Relaxed structures: Tl2O

Sheets with different numbers of (0001) layers were taken from layered Tl2O, stacked as in the bulk. Each sheet stands free in vacuum, and its atoms and in-plane lattice relaxed.

Tl2O (R-3m), relaxed in LDA (CP2K):
{"group": "R-3m", "cell": {"a": 3.483, "c": 36.966}, "sites": [["O", "6c", 0, 0, 0.4163], ["Tl", "6c", 0, 0, 0.1234], ["Tl", "6c", 0, 0, 0.291]]}

A sheet of Tl2O (R-3m), 1 layer, relaxed in r2SCAN+D3(BJ) (VASP):
3
Lattice="3.5015 0 0 -1.7507 3.0324 0 0 0 16.0218" pbc="T T F"
Tl 0 2.022 6.485
O 1.751 1.011 8.012
Tl 0 0 9.54

A sheet of Tl2O (R-3m), 1 layer, relaxed in LDA (CP2K):
3
Lattice="3.4345 0 0 -1.7172 2.9743 0 0 0 16.0218" pbc="T T F"
Tl 0 1.983 6.487
O 1.717 0.991 8.012
Tl 0 0 9.537

A sheet of Tl2O (R-3m), 2 layers, relaxed in r2SCAN+D3(BJ) (VASP):
6
Lattice="3.5103 0 0 -1.7551 3.04 0 0 0 22.3943" pbc="T T F"
Tl 0 2.027 6.431
O 1.755 1.013 7.955
Tl 0 0 9.472
Tl 0 2.027 12.922
O 1.755 1.013 14.439
Tl 0 0 15.963

A sheet of Tl2O (R-3m), 2 layers, relaxed in LDA (CP2K):
6
Lattice="3.4553 0 0 -1.7276 2.9924 0 0 0 22.3943" pbc="T T F"
Tl 0 1.995 6.552
O 1.728 0.997 8.071
Tl 0 0 9.578
Tl 0 1.995 12.817
O 1.728 0.997 14.323
Tl 0 0 15.842

A sheet of Tl2O (R-3m), 3 layers, relaxed in r2SCAN+D3(BJ) (VASP):
9
Lattice="3.5121 0 0 -1.7561 3.0416 0 0 0 28.7373" pbc="T T F"
Tl 0 2.028 6.405
O 1.756 1.014 7.928
Tl 0 0 9.443
Tl 0 2.028 12.87
O 1.756 1.014 14.383
Tl 0 0 15.902
Tl 1.756 1.014 19.292
O 0 0 20.811
Tl 0 2.028 22.333

A sheet of Tl2O (R-3m), 3 layers, relaxed in rev-vdW-DF2 (VASP):
9
Lattice="3.5524 0 0 -1.7762 3.0764 0 0 0 28.7373" pbc="T T F"
Tl 0 2.051 6.43
O 1.776 1.025 7.954
Tl 0 0 9.469
Tl 0 2.051 12.87
O 1.776 1.025 14.383
Tl 0 0 15.906
Tl 1.776 1.025 19.264
O 0 0 20.784
Tl 0 2.051 22.306

A sheet of Tl2O (R-3m), 3 layers, relaxed in LDA (CP2K):
9
Lattice="3.462 0 0 -1.731 2.9982 0 0 0 28.7373" pbc="T T F"
Tl 0 1.999 6.631
O 1.731 0.999 8.147
Tl 0 0 9.651
Tl 0 1.999 12.886
O 1.731 0.999 14.388
Tl 0 0 15.901
Tl 1.731 0.999 19.077
O 0 0 20.585
Tl 0 1.999 22.1

A sheet of Tl2O (R-3m), 4 layers, relaxed in r2SCAN+D3(BJ) (VASP):
12
Lattice="3.5174 0 0 -1.7587 3.0462 0 0 0 35.1098" pbc="T T F"
Tl 0 2.031 6.406
O 1.759 1.015 7.927
Tl 0 0 9.44
Tl 0 2.031 12.853
O 1.759 1.015 14.364
Tl 0 0 15.879
Tl 1.759 1.015 19.231
O 0 0 20.746
Tl 0 2.031 22.257
Tl 1.759 1.015 25.67
O 0 0 27.183
Tl 0 2.031 28.704

A sheet of Tl2O (R-3m), 4 layers, relaxed in LDA (CP2K):
12
Lattice="3.4702 0 0 -1.7351 3.0053 0 0 0 35.1098" pbc="T T F"
Tl 0 2.004 6.747
O 1.735 1.002 8.261
Tl 0 0 9.759
Tl 0 2.004 12.976
O 1.735 1.002 14.477
Tl 0 0 15.983
Tl 1.735 1.002 19.127
O 0 0 20.633
Tl 0 2.004 22.134
Tl 1.735 1.002 25.351
O 0 0 26.849
Tl 0 2.004 28.362
